Computed properties of Cd7S2Se5 (Immm)

This crystal was built from Ge7S2Se5 (Immm; itself made from GeSe by substitution) by replacing Ge by Cd.

How was it computed?
The geometry is from PBE (VASP, 500 eV cutoff) under symmetry constraints. Values from the machine-learned potential PET-MAD-S 1.6 follow a separate relaxation.

Computing times, on virtual CPUs of a shared server
Method | k-points | One run
PBE (VASP) | 6×6×6 | 3.7 min on 12 CPUs
PET-MAD-S 1.6 | n/a | under 1 s on 1 CPU
One run is the wall time to compute the 14-atom cell from scratch, at fixed geometry with those k-points, plus any analysis of its bands, orbitals and charges, which differs between methods.

The formation energy's elemental references include the S8 molecule.

Where are the atoms?
The crystal is orthorhombic (Immm). Its primitive cell in fractional coordinates:
a, b, c = 4.006, 5.687, 14.497 Å; α, β, γ = 101.31°, 97.94°, 90°
S 0.6425 0.1425 0.285
S 0.3575 0.8575 0.715
Cd 0.6445 0.6445 0.289
Cd 0.0739 0.0739 0.1477
Cd 0.5 0.5 0
Cd 0.9261 0.9261 0.8523
Cd 0.3555 0.3555 0.711
Cd 0.7905 0.7905 0.5811
Cd 0.2095 0.2095 0.4189
Se 0.0729 0.5729 0.1458
Se 0.5 0 0
Se 0.9271 0.4271 0.8542
Se 0.7845 0.2845 0.5691
Se 0.2155 0.7155 0.4309

What is known of its stability?
At 0 K, PET-MAD-S 1.6 finds no imaginary vibration in a supercell of 56 atoms.

What does the calculation predict?
Property | PBE | PET-MAD-S 1.6
Formation energy (eV/atom) | −0.476 | −0.680
Volume per atom (Å³) | 22.91 | 22.13
Bulk modulus (GPa) | n/a | 69

It has no band gap in PBE.